Crystal record: Mn2MoN (P-6m2)

This crystal was built from Mn2IrN (P-6m2) by replacing Ir by Mo.

We optimised the atoms and lattice with plane-wave r2SCAN in our DFT code, keeping the symmetry. We then ran the hybrid HSE06 (our DFT code) on the result. For comparison we relaxed it with PBEsol (our DFT code) and the machine-learned potential SevenNet-0.

Computing times, on virtual CPUs of a shared Intel Xeon server
Method | k-points | One run
r2SCAN (our DFT code) | 17×17×6 | 2.8 min on 1 CPU
r2SCAN (VASP) | 17×17×6 | not given
PBEsol (our DFT code) | 17×17×6 | 98 s on 1 CPU
r2SCAN+rVV10 (our DFT code) | 17×17×6 | 74 s on 1 CPU
HSE06 (our DFT code) | 14×14×5 | 63 s on 8 CPUs
HSEsol (our DFT code) | 9×9×3 | 93 s on 2 CPUs
HSE06 (VASP) | 9×9×3 | not given
RPA@PBEsol (VASP) | n/a | not given
SevenNet-0 | n/a | under 1 s on 1 CPU
PBEsol+DMFT (w2dynamics) | 26×26×10 | not given
One run is the wall time to compute the 4-atom cell from scratch, at fixed geometry with those k-points, plus any analysis of its bands, orbitals and charges, which differs between methods. The RPA's time for a cell covers about twenty starts of its program, on the primitive cell and several k-meshes, which count as one run. DMFT's k-points and times are for primitive cells, which can have fewer atoms, and one run covers its bands and all the iterations of its loop.

r2SCAN tends to overstate a metal's moments. The formation energy's elemental references include antiferromagnetic fcc Mn. The Fermi velocity is from interpolated bands, which at times puts it 10 to 20% too low. HSE06 tends to make a metal's bands too wide and its moments too large, so a GGA is often nearer to measurement. The density of states is a broadened average over interpolated bands, and can be 20% or more from the value at the Fermi level itself. The spins were started parallel, and another order may lie lower.

Hexagonal, P-6m2 (No. 187), with a = 2.695 Å, c = 7.073 Å
N 1b (0, 0, 1/2)
Mn 2i (2/3, 1/3, 0.327)
Mo 1a (0, 0, 0)

Property | Method and value
Formation energy (eV/atom) | r2SCAN gives −0.012, PBEsol gives −0.243, SevenNet-0 gives −0.084
Spin moment per atom (μB) | r2SCAN gives 0.95, HSE06 gives 1.53, PBEsol gives 0.12
Volume per atom (Å³) | r2SCAN gives 11.12, PBEsol gives 10.30, SevenNet-0 gives 11.28
Density of states at E_F (states/eV per atom) | r2SCAN gives 0.74, HSE06 gives 0.65, PBEsol gives 0.92
Mean Fermi velocity (10⁵ m/s) | r2SCAN gives 2.7, PBEsol gives 2.3

It has no band gap in r2SCAN, and the states at the Fermi level are mainly Mn d and Mo d. It has none in HSE06 either. Dynamical mean-field theory (PBEsol+DMFT in w2dynamics; U = 6.8 eV and J = 0.76 eV on Mn d; U = 3.7 eV and J = 0.53 eV on Mo d; a static U of 6 eV on N p) describes the paramagnet at 600 K. Such results depend on U and J, and some true Mott insulators stay metals. The paramagnet is a metal whose quasiparticles are damped, so its mass enhancement is rough. It has a mass enhancement of 2.1 and unscreened d moments of up to 1.0 μB.

At 0 K, SevenNet-0 finds it unstable against strain. The RPA's numerical error is about 5 meV per atom in a crystal with a clear gap and 15 in one without (40 in a magnetic metal), or at times three times that, so it doesn't resolve smaller differences. Its formation energies count from magnetic elements whose own energies can be 0.1 to 0.2 eV per atom off. In RPA@PBEsol (VASP), at the r2SCAN geometry and so with some strain energy, this crystal's formation energy from the elements is −0.067 eV/atom.